Relaxed structures: Mg3Cd4Se2Te5

In Mg3Cd4Se2Te5, one Cd atom in 8 (site 1 of 4) was replaced by Ga or Hg. All runs used one cell of 28 atoms, in which the atoms and the lattice relaxed.

Mg3Cd4Se2Te5 (P1), relaxed in r2SCAN (VASP):
28
Lattice="-7.4749 2.2613 -0.0369 -0.0005 9.0437 0.0002 1.2928 -4.5222 -13.3934" pbc="T T T"
Se -1.363 0 -12.901
Se -1.364 4.522 -12.901
Mg -1.932 -2.261 -11.708
Mg -1.933 2.261 -11.708
Te -4.694 2.261 -11.284
Te -4.695 6.783 -11.284
Cd -5.373 0 -9.733
Cd -5.373 4.522 -9.733
Te -0.688 -2.261 -9.201
Te -0.688 2.261 -9.201
Mg -1.32 0 -7.717
Mg -1.32 4.521 -7.717
Te -4.048 0 -7.232
Te -4.049 4.522 -7.232
Cd -4.776 2.261 -5.712
Cd -4.776 6.783 -5.712
Te -0.081 0 -5.211
Te -0.082 4.522 -5.211
Cd -0.709 2.261 -3.644
Cd -0.709 6.783 -3.644
Te -3.514 2.261 -3.178
Te -3.514 6.783 -3.178
Cd -4.277 4.522 -1.674
Cd -4.278 9.044 -1.674
Se -6.946 4.522 -1.313
Se -6.947 9.044 -1.313
Mg -0.139 0 -0.137
Mg -0.139 4.522 -0.137

Mg3Cd4Se2Te5 (P1), relaxed in PBEsol (VASP):
28
Lattice="-7.4233 2.2512 -0.0346 -0.001 9.0016 0.0002 1.2876 -4.5013 -13.2948" pbc="T T T"
Se -1.367 0 -12.824
Se -1.367 4.501 -12.824
Mg -1.929 -2.25 -11.627
Mg -1.93 2.25 -11.627
Te -4.677 2.25 -11.176
Te -4.678 6.751 -11.176
Cd -5.339 0 -9.648
Cd -5.339 4.5 -9.648
Te -0.679 -2.251 -9.134
Te -0.68 2.25 -9.134
Mg -1.309 0 -7.65
Mg -1.309 4.5 -7.649
Te -4.034 -0.001 -7.167
Te -4.034 4.5 -7.167
Cd -4.742 2.249 -5.668
Cd -4.743 6.75 -5.668
Te -0.072 0 -5.152
Te -0.072 4.501 -5.152
Cd -0.694 2.251 -3.613
Cd -0.695 6.752 -3.613
Te -3.475 2.252 -3.166
Te -3.476 6.753 -3.165
Cd -4.235 4.503 -1.688
Cd -4.236 9.004 -1.688
Se -6.875 4.502 -1.309
Se -6.875 9.003 -1.309
Mg -0.137 0 -0.142
Mg -0.137 4.501 -0.142

Ga substituting for Cd (site 1 of 4) in Mg3Cd4Se2Te5 (P1), 1 in 8, relaxed in r2SCAN (VASP):
28
Lattice="-7.4657 2.2637 -0.0476 -0.002 9.0482 -0.0059 1.2754 -4.5156 -13.3867" pbc="T T T"
Se -1.392 0.009 -12.894
Se -1.375 4.537 -12.892
Mg -1.937 -2.253 -11.698
Mg -1.951 2.276 -11.714
Te -4.723 2.282 -11.276
Te -4.71 6.79 -11.264
Ga -5.343 0.014 -9.788
Cd -5.395 4.533 -9.704
Te -0.62 -2.256 -9.216
Te -0.718 2.266 -9.2
Mg -1.333 -0.006 -7.723
Mg -1.308 4.54 -7.722
Te -4.081 -0.013 -7.291
Te -4.036 4.534 -7.231
Cd -4.77 2.252 -5.735
Cd -4.775 6.796 -5.71
Te -0.09 0.004 -5.221
Te -0.09 4.528 -5.21
Cd -0.717 2.261 -3.644
Cd -0.714 6.796 -3.646
Te -3.523 2.253 -3.189
Te -3.518 6.793 -3.178
Cd -4.276 4.521 -1.689
Cd -4.282 9.05 -1.664
Se -6.946 4.528 -1.318
Se -6.95 9.053 -1.321
Mg -0.136 0.003 -0.133
Mg -0.153 4.528 -0.145

Ga substituting for Cd (site 1 of 4) in Mg3Cd4Se2Te5 (P1), 1 in 8, relaxed in PBEsol (VASP):
28
Lattice="-7.4172 2.2527 -0.0445 -0.0011 9.0072 -0.0047 1.271 -4.4968 -13.2876" pbc="T T T"
Se -1.396 0.007 -12.816
Se -1.375 4.516 -12.813
Mg -1.935 -2.244 -11.619
Mg -1.95 2.264 -11.636
Te -4.709 2.263 -11.16
Te -4.695 6.76 -11.15
Ga -5.315 0.01 -9.697
Cd -5.366 4.51 -9.619
Te -0.612 -2.245 -9.147
Te -0.713 2.254 -9.134
Mg -1.322 -0.005 -7.65
Mg -1.298 4.518 -7.654
Te -4.069 -0.014 -7.228
Te -4.022 4.513 -7.168
Cd -4.737 2.243 -5.691
Cd -4.746 6.762 -5.665
Te -0.077 0.003 -5.16
Te -0.081 4.507 -5.151
Cd -0.701 2.25 -3.611
Cd -0.697 6.765 -3.611
Te -3.483 2.242 -3.178
Te -3.478 6.763 -3.167
Cd -4.233 4.5 -1.705
Cd -4.237 9.01 -1.678
Se -6.873 4.507 -1.313
Se -6.877 9.009 -1.313
Mg -0.131 0.002 -0.14
Mg -0.151 4.506 -0.148

Hg substituting for Cd (site 1 of 4) in Mg3Cd4Se2Te5 (P1), 1 in 8, relaxed in r2SCAN (VASP):
28
Lattice="-7.4746 2.2624 -0.0367 -0.0006 9.0477 0.0001 1.2931 -4.5241 -13.396" pbc="T T T"
Se -1.365 0 -12.904
Se -1.365 4.524 -12.904
Mg -1.926 -2.261 -11.709
Mg -1.929 2.261 -11.709
Te -4.693 2.275 -11.293
Te -4.691 6.772 -11.292
Hg -5.357 0 -9.743
Cd -5.375 4.524 -9.725
Te -0.69 -2.263 -9.201
Te -0.689 2.263 -9.202
Mg -1.316 -0.001 -7.723
Mg -1.316 4.524 -7.718
Te -4.045 0 -7.226
Te -4.046 4.524 -7.23
Cd -4.779 2.263 -5.714
Cd -4.778 6.785 -5.713
Te -0.085 0.001 -5.212
Te -0.083 4.524 -5.21
Cd -0.712 2.262 -3.644
Cd -0.71 6.786 -3.644
Te -3.517 2.263 -3.178
Te -3.515 6.786 -3.178
Cd -4.279 4.525 -1.674
Cd -4.278 9.048 -1.674
Se -6.948 4.524 -1.312
Se -6.948 9.048 -1.312
Mg -0.142 0.001 -0.139
Mg -0.143 4.523 -0.139

Hg substituting for Cd (site 1 of 4) in Mg3Cd4Se2Te5 (P1), 1 in 8, relaxed in PBEsol (VASP):
28
Lattice="-7.4234 2.2525 -0.0343 -0.001 9.0069 0.0002 1.2882 -4.5039 -13.2977" pbc="T T T"
Se -1.368 0 -12.827
Se -1.367 4.503 -12.827
Mg -1.924 -2.251 -11.629
Mg -1.926 2.251 -11.629
Te -4.676 2.265 -11.185
Te -4.675 6.742 -11.184
Hg -5.326 0 -9.659
Cd -5.341 4.503 -9.641
Te -0.683 -2.254 -9.134
Te -0.681 2.252 -9.134
Mg -1.306 -0.001 -7.654
Mg -1.307 4.503 -7.649
Te -4.031 -0.001 -7.163
Te -4.033 4.503 -7.165
Cd -4.745 2.251 -5.67
Cd -4.744 6.754 -5.669
Te -0.075 0.001 -5.152
Te -0.073 4.504 -5.15
Cd -0.696 2.252 -3.613
Cd -0.694 6.756 -3.613
Te -3.477 2.253 -3.166
Te -3.476 6.757 -3.165
Cd -4.236 4.506 -1.689
Cd -4.236 9.009 -1.689
Se -6.875 4.505 -1.308
Se -6.875 9.008 -1.307
Mg -0.139 0.001 -0.145
Mg -0.141 4.503 -0.145
